Relaxed structures: MgO2

In MgO2, one Mg atom in 16 was replaced by Ag, Cd or Sb. All runs used one cell of 48 atoms, in which the atoms and the lattice relaxed.

MgO2 (Pa-3), relaxed in r2SCAN+D4:
{"group": "Pa-3", "cell": {"a": 4.823}, "sites": [["Mg", "4b", 0, 0, 0.5], ["O", "8c", 0.0891, 0.0891, 0.0891]]}

Ag substituting for Mg in MgO2 (Pa-3), 1 in 16, spin-polarized, relaxed in r2SCAN:
{"group": "R-3", "cell": {"a": 13.746, "c": 8.444}, "sites": [["Ag", "3a", 0, 0, 0], ["Mg", "9e", 0, 0.5, 0], ["Mg", "18f", 0.0004, 0.252, 0.9986], ["Mg", "18f", 0.0837, 0.1674, 0.6643], ["O", "6c", 0, 0, 0.4116], ["O", "18f", 0.0007, 0.5008, 0.5883], ["O", "18f", 0.0248, 0.637, 0.1385], ["O", "18f", 0.027, 0.148, 0.148], ["O", "18f", 0.0303, 0.2205, 0.4711], ["O", "18f", 0.0536, 0.8549, 0.1989]]}

Ag substituting for Mg in MgO2 (Pa-3), 1 in 16, spin-polarized, relaxed in PBEsol:
{"group": "R-3", "cell": {"a": 13.756, "c": 8.457}, "sites": [["Ag", "3a", 0, 0, 0], ["Mg", "9e", 0, 0.5, 0], ["Mg", "18f", 0.0004, 0.2519, 0.9985], ["Mg", "18f", 0.0835, 0.1673, 0.6644], ["O", "6c", 0, 0, 0.4121], ["O", "18f", 0.0007, 0.5008, 0.5878], ["O", "18f", 0.025, 0.637, 0.1388], ["O", "18f", 0.0275, 0.1476, 0.1476], ["O", "18f", 0.03, 0.2206, 0.4711], ["O", "18f", 0.0538, 0.855, 0.1989]]}

Cd substituting for Mg in MgO2 (Pa-3), 1 in 16, relaxed in r2SCAN:
{"group": "R-3", "cell": {"a": 13.755, "c": 8.441}, "sites": [["Cd", "3a", 0, 0, 0], ["Mg", "9e", 0, 0.5, 0], ["Mg", "18f", 0.0003, 0.2523, 0.999], ["Mg", "18f", 0.0837, 0.9159, 0.664], ["O", "6c", 0, 0, 0.4115], ["O", "18f", 0.0008, 0.5008, 0.5883], ["O", "18f", 0.025, 0.6371, 0.1383], ["O", "18f", 0.0258, 0.1475, 0.1476], ["O", "18f", 0.0305, 0.2206, 0.4711], ["O", "18f", 0.0533, 0.8552, 0.1983]]}

Cd substituting for Mg in MgO2 (Pa-3), 1 in 16, relaxed in PBEsol:
{"group": "R-3", "cell": {"a": 13.766, "c": 8.454}, "sites": [["Cd", "3a", 0, 0, 0], ["Mg", "9e", 0, 0.5, 0], ["Mg", "18f", 0.0004, 0.2522, 0.9989], ["Mg", "18f", 0.0838, 0.9161, 0.6641], ["O", "6c", 0, 0, 0.412], ["O", "18f", 0.0008, 0.5009, 0.5878], ["O", "18f", 0.0252, 0.6372, 0.1387], ["O", "18f", 0.0263, 0.1474, 0.1475], ["O", "18f", 0.0302, 0.2207, 0.4712], ["O", "18f", 0.0535, 0.8553, 0.1983]]}

Cd substituting for Mg in MgO2 (Pa-3), 1 in 16, relaxed in HSE06:
{"group": "R-3", "cell": {"a": 13.757, "c": 8.437}, "sites": [["Cd", "3a", 0, 0, 0], ["Mg", "9e", 0, 0.5, 0], ["Mg", "18f", 0.0003, 0.2523, 0.9993], ["Mg", "18f", 0.0837, 0.9159, 0.664], ["O", "6c", 0, 0, 0.4131], ["O", "18f", 0.0008, 0.5007, 0.5867], ["O", "18f", 0.0262, 0.6378, 0.1386], ["O", "18f", 0.027, 0.1478, 0.1478], ["O", "18f", 0.0299, 0.2211, 0.4717], ["O", "18f", 0.0541, 0.8563, 0.1979]]}

Sb substituting for Mg in MgO2 (Pa-3), 1 in 16, spin-polarized, relaxed in r2SCAN:
{"group": "R-3", "cell": {"a": 13.827, "c": 8.473}, "sites": [["Mg", "9e", 0, 0.5, 0], ["Mg", "18f", 0.0002, 0.7464, 0.0023], ["Mg", "18f", 0.0839, 0.1691, 0.6619], ["O", "6c", 0, 0, 0.4116], ["O", "18f", 0.0012, 0.5006, 0.5881], ["O", "18f", 0.023, 0.1467, 0.1475], ["O", "18f", 0.0249, 0.6363, 0.1397], ["O", "18f", 0.0298, 0.2205, 0.4697], ["O", "18f", 0.0511, 0.8508, 0.2009], ["Sb", "3a", 0, 0, 0]]}

Sb substituting for Mg in MgO2 (Pa-3), 1 in 16, spin-polarized, relaxed in PBEsol:
{"group": "R-3", "cell": {"a": 13.835, "c": 8.49}, "sites": [["Mg", "9e", 0, 0.5, 0], ["Mg", "18f", 0.0002, 0.7465, 0.0025], ["Mg", "18f", 0.0837, 0.169, 0.6619], ["O", "6c", 0, 0, 0.4122], ["O", "18f", 0.0012, 0.5007, 0.5875], ["O", "18f", 0.0236, 0.1467, 0.1478], ["O", "18f", 0.0251, 0.6363, 0.14], ["O", "18f", 0.0295, 0.2206, 0.4698], ["O", "18f", 0.0513, 0.8511, 0.2007], ["Sb", "3a", 0, 0, 0]]}

Sb substituting for Mg in MgO2 (Pa-3), 1 in 16, spin-polarized, relaxed in HSE06:
{"group": "R-3", "cell": {"a": 13.819, "c": 8.501}, "sites": [["Mg", "9e", 0, 0.5, 0], ["Mg", "18f", 0.0001, 0.7468, 0.0017], ["Mg", "18f", 0.0842, 0.1693, 0.6613], ["O", "6c", 0, 0, 0.4136], ["O", "18f", 0.0013, 0.5007, 0.5862], ["O", "18f", 0.026, 0.6372, 0.1399], ["O", "18f", 0.0266, 0.1487, 0.152], ["O", "18f", 0.0295, 0.2213, 0.4711], ["O", "18f", 0.0527, 0.8528, 0.2011], ["Sb", "3a", 0, 0, 0]]}
